Crystal record: In3Al2BP3Sb3 (P31m)

This crystal was derived from GaAlPSb (P3m1; itself made from AlSb by substitution) by replacing Ga by In, then replacing 33.3% of the Al by B in an ordered pattern.

How was it computed?
We optimised the atoms and lattice with plane-wave PBEsol in VASP, keeping the symmetry. We then ran the hybrid HSE06@PBE (GPAW) on the result. For comparison we relaxed it with the machine-learned potential PET-OMat-S.

Computing times, on virtual CPUs of a shared server
Method | k-points | One run
PBEsol (VASP) | 4×4×4 | not given
MS2 (GPAW) | 4×4×4 | 8.8 min on 6 CPUs
HSE06@PBE (GPAW) | 2×2×2 | 3 min on 2 CPUs
PET-OMat-S | n/a | under 1 s on 1 CPU
One run is the wall time to compute the 12-atom cell from scratch, at fixed geometry with those k-points, plus any analysis of its bands, orbitals and charges, which differs between methods.

The formation energy's elemental references include orthorhombic P.

Where are the atoms?
The crystal is trigonal (P31m). Its primitive cell in POSCAR format:
In3Al2BP3Sb3
1.0
0 0 6.785
0 7.1635 0
-6.2037 -3.5817 0
B Al P In Sb
1 2 3 3 3
Direct
0.0203 0 0.6667
0.0235 0.3333 0.3333
0.0235 0.6667 0
0.3128 0 0.6667
0.3716 0.3333 0.3333
0.3716 0.6667 0
0.4807 0.6799 0.3466
0.4807 0 0.9867
0.4807 0.3201 0.6667
0.8951 0.7034 0.37
0.8951 0 0.9633
0.8951 0.2966 0.6667

What is known of its stability?
At 0 K, PET-OMat-S finds no imaginary vibration in a supercell of 24 atoms. Its PBEsol energy of mixing from InAlPSb and InBPSb in the P3m1 structure is −15 meV/atom.

What does the calculation predict?
Property | Method and value
Band gap (eV) | PBEsol gives 0.33, HSE06@PBE gives 0.99
Formation energy (eV/atom) | PBEsol gives −0.082, PET-OMat-S gives −0.116
Volume per atom (Å³) | PBEsol gives 25.13, PET-OMat-S gives 26.05
Bulk modulus (GPa) | PET-OMat-S gives 58

In PBEsol the gap is direct in this ordered cell; the valence edge is mainly Sb p and P p; the conduction edge is mainly In s and P s.